Relaxed structures: TaNbCN

The amount of P in TaNbCN was varied, by putting it in place of one N atom (next to 2 Nb and 4 Ta) in cells of 32 and 16 atoms. In each cell the atoms and the lattice relaxed.

TaNbCN (Pmm2), relaxed in PBEsol (VASP):
{"group": "Pmm2", "cell": {"a": 3.124, "b": 4.393, "c": 6.29}, "sites": [["C", "1a", 0, 0, 0.5033], ["C", "1d", 0.5, 0.5, 0.2514], ["N", "1a", 0, 0, 0.9964], ["N", "1d", 0.5, 0.5, 0.7457], ["Nb", "1b", 0, 0.5, 0.0113], ["Nb", "1c", 0.5, 0, 0.2605], ["Ta", "1b", 0, 0.5, 0.4888], ["Ta", "1c", 0.5, 0, 0.7425]]}

TaNbCN (Pmm2), relaxed in r2SCAN (VASP):
{"group": "Pmm2", "cell": {"a": 3.145, "b": 4.421, "c": 6.346}, "sites": [["C", "1a", 0, 0, 0.5051], ["C", "1d", 0.5, 0.5, 0.2517], ["N", "1a", 0, 0, 0.993], ["N", "1d", 0.5, 0.5, 0.7453], ["Nb", "1b", 0, 0.5, 0.0164], ["Nb", "1c", 0.5, 0, 0.2646], ["Ta", "1b", 0, 0.5, 0.485], ["Ta", "1c", 0.5, 0, 0.7389]]}

P substituting for N (next to 2 Nb and 4 Ta) in TaNbCN (Pmm2), 12.5% P, relaxed in PBEsol (VASP):
{"group": "Fmm2", "cell": {"a": 8.92, "b": 12.579, "c": 12.729}, "sites": [["C", "4a", 0, 0, 0.0007], ["C", "4a", 0, 0, 0.5005], ["C", "8c", 0, 0.2478, 0.0007], ["C", "16e", 0.2497, 0.1245, 0.6271], ["N", "4a", 0, 0, 0.7453], ["N", "8c", 0, 0.2484, 0.748], ["N", "16e", 0.2486, 0.1261, 0.3725], ["Nb", "8b", 0.25, 0.25, 0.0047], ["Nb", "8c", 0, 0.1231, 0.8794], ["Nb", "8c", 0, 0.1342, 0.3891], ["Nb", "8d", 0.249, 0, 0.5054], ["P", "4a", 0, 0, 0.253], ["Ta", "8b", 0.25, 0.25, 0.2447], ["Ta", "8c", 0, 0.1259, 0.6189], ["Ta", "8c", 0, 0.1311, 0.1124], ["Ta", "8d", 0.2257, 0, 0.7476]]}

P substituting for N (next to 2 Nb and 4 Ta) in TaNbCN (Pmm2), 12.5% P, relaxed in r2SCAN (VASP):
{"group": "Fmm2", "cell": {"a": 8.93, "b": 12.712, "c": 12.905}, "sites": [["C", "4a", 0, 0, 0.0051], ["C", "4a", 0, 0, 0.5029], ["C", "8c", 0, 0.2446, 0.9946], ["C", "16e", 0.2491, 0.1232, 0.6295], ["N", "4a", 0, 0, 0.7361], ["N", "8c", 0, 0.2475, 0.7479], ["N", "16e", 0.2482, 0.1274, 0.3708], ["Nb", "8b", 0.25, 0.25, 0.0048], ["Nb", "8c", 0, 0.1111, 0.8776], ["Nb", "8c", 0, 0.1287, 0.3939], ["Nb", "8d", 0.2489, 0, 0.5125], ["P", "4a", 0, 0, 0.2511], ["Ta", "8b", 0.25, 0.25, 0.2385], ["Ta", "8c", 0, 0.1284, 0.6147], ["Ta", "8c", 0, 0.1336, 0.1115], ["Ta", "8d", 0.2238, 0, 0.7557]]}

P substituting for N (next to 2 Nb and 4 Ta) in TaNbCN (Pmm2), 25% P, relaxed in PBEsol (VASP):
16
Lattice="-3.1664 4.5017 0 -3.1664 -4.5017 0 3.1664 0 6.4604" pbc="T T T"
Nb -3.007 -2.251 0.168
Nb -3.326 2.251 0.168
C -1.583 2.251 1.519
C -1.583 -2.251 1.749
Nb -4.75 -0.015 1.688
Nb -1.583 0.015 1.688
Ta -3.235 -2.251 3.06
Ta -3.098 2.251 3.06
C -3.166 0 3.256
C 0 0 3.256
Ta 1.583 -0.215 4.787
Ta -1.583 0.215 4.787
N -1.583 2.251 4.784
P -1.583 -2.251 4.891
N -3.166 0 6.41
N 0 0 6.41

P substituting for N (next to 2 Nb and 4 Ta) in TaNbCN (Pmm2), 25% P, relaxed in r2SCAN (VASP):
16
Lattice="-3.1833 4.5303 0 -3.1833 -4.5303 0 3.1833 0 6.5235" pbc="T T T"
Nb -3.019 -2.265 0.18
Nb -3.347 2.265 0.18
C -1.592 2.265 1.54
Nb -4.775 -0.032 1.726
Nb -1.592 0.032 1.726
C -1.592 -2.265 1.764
Ta -3.24 -2.265 3.076
Ta -3.127 2.265 3.076
C -3.183 0 3.301
C 0 0 3.301
Ta 1.592 -0.225 4.827
Ta -1.592 0.225 4.827
N -1.592 2.265 4.822
P -1.592 -2.265 4.934
N -3.183 0 6.453
N 0 0 6.453
